Computed properties of Ag3SH2 (Immm)

This crystal was built from Ag3SF2 (Immm) by replacing F by H.

Method
VASP relaxed the cell in r2SCAN, with PBE PAW potentials (H, S, Ag), a 520 eV cutoff, Gaussian smearing of 0.1 eV. A copy was also relaxed with PBEsol (VASP) and the machine-learned potential SevenNet-l3i5.

Computing times, on virtual CPUs of a shared Intel Xeon server
Method | k-points | One run
r2SCAN (VASP) | 10×10×10 | not given
r2SCAN (GPAW) | 10×10×10 | 8.5 min on 6 CPUs
PBEsol (VASP) | 10×10×10 | not given
MGGAC (VASP) | 10×10×10 | not given
SevenNet-l3i5 | n/a | under 1 s on 1 CPU
One run is the wall time to compute the 6-atom cell from scratch, at fixed geometry with those k-points, plus any analysis of its bands, orbitals and charges, which differs between methods.

The cell's proportions changed by 42% as it relaxed. A machine-learned potential finds that this structure, once disturbed, distorts and gains at least 19 meV per atom. The formation energy's elemental references include the S8 molecule. The density of states is a broadened average over interpolated bands, and can be 20% or more from the value at the Fermi level itself.

Structure
The crystal is orthorhombic (Immm). Its primitive cell in extended XYZ format, in Å:
6
Lattice="-2.8735 0 0 0 6.0141 0 1.4368 -3.007 -4.9486" pbc="T T T"
H 0 3.007 -3.518
H -1.437 0 -1.431
S 0 3.007 0
Ag 0 0 0
Ag -1.437 3.007 -2.184
Ag 0 0 -2.765

Properties
Formation energy (eV/atom): r2SCAN gives 0.195, PBEsol gives 0.182, SevenNet-l3i5 gives 0.302
Volume per atom (Å³): r2SCAN gives 14.25, PBEsol gives 13.51, SevenNet-l3i5 gives 14.17
Density of states at E_F (states/eV per atom): r2SCAN gives 0.11, PBEsol gives 0.13

It has no band gap in r2SCAN, and the states at the Fermi level are mainly Ag d and S p.

Stability
At 0 K, SevenNet-l3i5 finds it unstable against strain. In r2SCAN it is unstable against its elements.